Crystal record: WV3S8 (P-6m2)

WV3S8 was derived from WMo3S8 (P3m1) by replacing Mo by V.

Our DFT code relaxed the cell in r2SCAN+D3(BJ), with our DFT code's soft PAW datasets, plane waves to 500 eV, Gaussian smearing of 0.1 eV. A copy was also relaxed with the hybrid HSE06+D3(BJ) (our DFT code) and rVV10 (our DFT code).

Computing times, on virtual CPUs of a shared AMD EPYC server
Method | k-points | One run
r2SCAN+D3(BJ) (our DFT code) | 11×11×1 | 63 s on 1 CPU
rVV10 (our DFT code) | 11×11×1 | 56 s on 1 CPU
r2SCAN (our DFT code) | 11×11×1 | 38 s on 1 CPU
r2SCAN+D3(BJ)+SOC (VASP) | 11×11×1 | not given
HLE17 (VASP) | 11×11×1 | not given
HISS (our DFT code) | 6×6×1 | 2.7 min on 2 CPUs
HSE06+D3(BJ) (our DFT code) | 10×10×1 | 76 s on 6 CPUs
PBEsol+DMFT (w2dynamics) | 12×12×2 | not given
One run is the wall time to compute the 12-atom cell from scratch, at fixed geometry with those k-points, plus any analysis of its bands, orbitals and charges, which differs between methods. DMFT's k-points and times are for primitive cells, which can have fewer atoms, and one run covers its bands and all the iterations of its loop.

r2SCAN+D3(BJ) tends to overstate a metal's moments. The formation energy's elemental references include the S8 molecule. HSE06+D3(BJ) (our DFT code): In tests on layered crystals, this functional made a layer's own lattice about 1% too small, and put the layers about 3% too close. HSE06+D3(BJ) tends to make a metal's bands too wide and its moments too large, so a GGA is often nearer to measurement. Bulk WV3S8 was computed with parallel spins. At its relaxed geometry under rVV10, the lower of two antiparallel starts ends within 15 meV per magnetic atom, so the true order is left open.

{"space_group": "P-6m2 (No. 187)", "abc_angstrom": [3.168, 3.168, 24.266], "angles": [90, 90, 120], "sites": [["S", "2i", 0.6667, 0.3333, 0.3093], ["S", "2i", 0.6667, 0.3333, 0.1875], ["S", "2g", 0, 0, 0.4357], ["S", "2g", 0, 0, 0.0609], ["V", "1e", 0.6667, 0.3333, 0], ["V", "2g", 0, 0, 0.2484], ["W", "1f", 0.6667, 0.3333, 0.5]]}

Method | Formation energy (eV/atom) | Spin moment per atom (μB) | Volume per atom (Å³) | Bulk modulus (GPa)
r2SCAN+D3(BJ) | −1.085 | 0.24 | 17.57 | n/a
HSE06+D3(BJ) | −1.109 | 0.25 | 16.42 | 66
rVV10 | −0.969 | 0.22 | 18.11 | 53

It has no band gap in r2SCAN+D3(BJ), and the states at the Fermi level are mainly V d. It has none in HSE06+D3(BJ) either. LDA in the program VASP disagrees on the spin moment per atom, giving 0.03 μB. Dynamical mean-field theory (PBEsol+DMFT in w2dynamics; U = 4.9 eV and J = 0.64 eV on V d; a static U of 3 eV on S p) describes the paramagnet at 600 K. Such results depend on U and J, and some true Mott insulators stay metals. The paramagnet is a metal whose quasiparticles are damped, so its mass enhancement is rough. It has a mass enhancement of 1.5 and no large unscreened d moment.

At 0 K, r2SCAN+D3(BJ) finds no imaginary vibration at the zone centre.